Computed properties of AsNi2GaO6 (R3)

This crystal was built from SbNi2GaO6 (R3) by replacing Sb by As.

The geometry is from r2SCAN (our DFT code, 500 eV cutoff) under symmetry constraints. Single-point runs followed with G0W0@r2SCAN (VASP). Values from PBEsol (our DFT code) follow a separate relaxation.

Computing times, on virtual CPUs of a shared AMD EPYC server
Method | k-points | One run
r2SCAN (our DFT code) | 7×7×7 | 2.4 min on 1 CPU
PBEsol (our DFT code) | 7×7×7 | 89 s on 1 CPU
r2SCAN (our DFT code, second run) | 7×7×7 | 82 s on 1 CPU
CAM-B3LYP (VASP) | 3×3×3 | not given
HSE06 (our DFT code) | 3×3×3 | 75 s on 1 CPU
G0W0@r2SCAN (VASP) | 4×4×4 | not given
evGW0@r2SCAN (VASP) | 3×3×3 | not given
PBEsol+DMFT (w2dynamics) | 8×8×8 | not given
One run is the wall time to compute the 10-atom cell from scratch, at fixed geometry with those k-points, plus any analysis of its bands, orbitals and charges, which differs between methods. Semilocal runs correct the energies, forces and stresses of CAM-B3LYP (VASP) and HSE06 (our DFT code) for a coarse k-mesh, and a single run's time leaves them out. DMFT's k-points and times are for primitive cells, which can have fewer atoms, and one run covers its bands and all the iterations of its loop.

The G0W0@r2SCAN gap is rough, as its basis and k-mesh aren't fully converged. Bulk AsNi2GaO6 was computed with one antiparallel order, which can lower its symmetry. At its relaxed geometry under PBEsol, the parallel order ends about 65 meV per magnetic atom higher, and no other order was tried.

Trigonal, R3 (No. 146, hexagonal axes), with a = 4.987 Å, c = 13.270 Å
O 9b (0.3170, 0.3669, 0.2724), 9b (0.3327, 0.0382, 0.1003)
Ni 3a (0, 0, 0.0015), 3a (0, 0, 0.4949)
Ga 3a (0, 0, 0.2098)
As 3a (0, 0, 0.6998)

At 0 K, PBEsol finds no imaginary vibration at the zone centre.

Property | Method and value
Band gap (eV) | r2SCAN gives 1.36, G0W0@r2SCAN gives 2.61, PBEsol gives 0.20
Formation energy (eV/atom) | r2SCAN gives −1.443, PBEsol gives −1.186
Volume per atom (Å³) | r2SCAN gives 9.53, PBEsol gives 9.52
Bulk modulus (GPa) | r2SCAN gives 209, PBEsol gives 202
Harmonic-mean electron mass (m_e) | r2SCAN gives 0.352
Harmonic-mean hole mass (m_e) | r2SCAN gives 3.18

In r2SCAN the gap is nearly direct; the valence edge is mainly Ni d and O p. The self-consistent evGW0@r2SCAN in the program VASP gives a band gap of 2.92 eV. CAM-B3LYP typically makes a semiconductor's gap 2.5 eV too wide. The hybrid CAM-B3LYP in the program VASP disagrees on the band gap, giving 6.26 eV. Dynamical mean-field theory (PBEsol+DMFT in w2dynamics; U = 8.9 eV and J = 0.93 eV on Ni d; a static U of 2 eV on As p and 8 eV on O p) describes the paramagnet at 600 K. Such results depend on U and J, and a gap is typically 0.6 eV off. The paramagnet is an insulator, whose gap is set by a wide band with few states. It has a gap of about 2.4 eV and unscreened d moments of up to 1.9 μB.